Relaxed structures: Pt3PdGe2Si2

The amount of As in Pt3PdGe2Si2 was varied, by putting it in place of one Si atom (next to 1 Pd and 5 Pt) in cells of 32 and 16 atoms. In each cell the atoms and the lattice relaxed.

Pt3PdGe2Si2 (Pm), relaxed in PBEsol (GPAW):
{"group": "Pm", "cell": {"a": 5.645, "b": 3.618, "c": 6.075, "beta": 90.1}, "sites": [["Ge", "1a", 0.1831, 0, 0.587], ["Ge", "1b", 0.8167, 0.5, 0.4151], ["Pd", "1b", 0.5006, 0.5, 0.7021], ["Pt", "1a", 0.0046, 0, 0.1827], ["Pt", "1a", 0.4977, 0, 0.2965], ["Pt", "1b", 0.9949, 0.5, 0.8167], ["Si", "1a", 0.6861, 0, 0.9184], ["Si", "1b", 0.3164, 0.5, 0.0815]]}

As substituting for Si (next to 1 Pd and 5 Pt) in Pt3PdGe2Si2 (Pm), 12.5% As, relaxed in PBEsol (GPAW):
32
Lattice="-5.67 0 6.0753 5.6686 0 6.0744 -5.6693 7.2732 0.0005" pbc="T T T"
Pd -2.84 5.422 1.793
Pd -2.777 1.818 1.851
Ge -4.635 3.617 2.501
Ge -4.615 7.269 2.512
Ge -6.708 5.453 3.543
Ge -1.039 5.456 3.543
Ge -1.01 1.818 3.579
Pt -2.813 7.151 4.244
Pt -2.859 0.022 4.278
Pt -2.859 3.614 4.278
Pt -5.637 3.622 4.956
Pt 0 3.681 4.96
Pt -5.67 7.229 4.961
Si -3.881 1.818 5.577
As 1.809 1.818 5.586
Si -3.888 5.429 5.577
Si -7.413 3.649 6.581
Si -1.796 3.653 6.576
Si -7.465 7.256 6.577
Si -1.744 7.261 6.581
Pt -5.687 1.818 7.192
Pt -0.101 1.818 7.219
Pt -5.7 5.445 7.196
Pt -0.031 5.465 7.195
Pd -2.858 1.818 7.88
Pd -2.841 5.487 7.867
Ge 1.033 0.02 8.575
Ge -4.615 3.641 8.587
Ge -1.09 1.818 9.638
Pt -2.814 3.759 10.318
Pt 0.031 0.014 11.031
Si -3.888 5.481 11.652

As substituting for Si (next to 1 Pd and 5 Pt) in Pt3PdGe2Si2 (Pm), 25% As, relaxed in PBEsol (GPAW):
16
Lattice="-5.6901 3.6505 0.0048 5.6901 3.6505 -0.0048 0.0053 3.6505 -6.0825" pbc="T T T"
Si -1.763 7.316 -5.574
Si 3.927 7.286 -5.579
Pt -0.012 5.476 -4.949
Pt -0.1 9.126 -4.93
Pd -2.786 5.476 -4.26
Pd 2.814 5.476 -4.279
Ge 1.053 3.624 -3.571
Ge 1.053 7.328 -3.571
Ge -0.995 5.476 -2.517
Ge 4.58 5.476 -2.523
Pt 2.866 3.536 -1.842
Pt -2.824 3.765 -1.838
Pt 0.009 3.598 -1.123
Pt 0.009 7.353 -1.123
Si 1.784 1.825 -0.489
As 1.809 5.476 -0.503
